Trigonal K2Cd2PSb from first principles

This crystal was built from K2Sn2PSb (P3m1; itself made from NaSnSb by substitution) by replacing Sn by Cd.

Structure relaxed by PBE in the program VASP. Relaxed separately: the machine-learned potential PET-MAD-S 1.6.

Computing times, on virtual CPUs of a shared server
Method | k-points | One run
PBE (VASP) | 7×7×2 | not given
r2SCAN (GPAW) | 7×7×2 | 9.4 min on 2 CPUs
PET-MAD-S 1.6 | n/a | under 1 s on 1 CPU
One run is the wall time to compute the 6-atom cell from scratch, at fixed geometry with those k-points, plus any analysis of its bands, orbitals and charges, which differs between methods.

The cell's proportions changed by 25% as it relaxed. The formation energy's elemental references include orthorhombic P.

The crystal is trigonal (P3m1). Its primitive cell in POSCAR format:
K2Cd2PSb
1.0
4.6849 0 0
-2.3424 4.0572 0
0 0 11.4229
P K Cd Sb
1 2 2 1
Direct
0.6667 0.3333 0.2198
0.3333 0.6667 0.0318
0.6667 0.3333 0.507
0 0 0.2396
0 0 0.7541
0.3333 0.6667 0.7167

At 0 K, PBE finds a vibration that is very soft or unstable.

Property | PBE | PET-MAD-S 1.6
Formation energy (eV/atom) | −0.288 | −0.383
Volume per atom (Å³) | 36.19 | 34.80
Bulk modulus (GPa) | n/a | 22
Highest TO phonon at Γ (cm⁻¹) | 181 | 191

It has no band gap in PBE.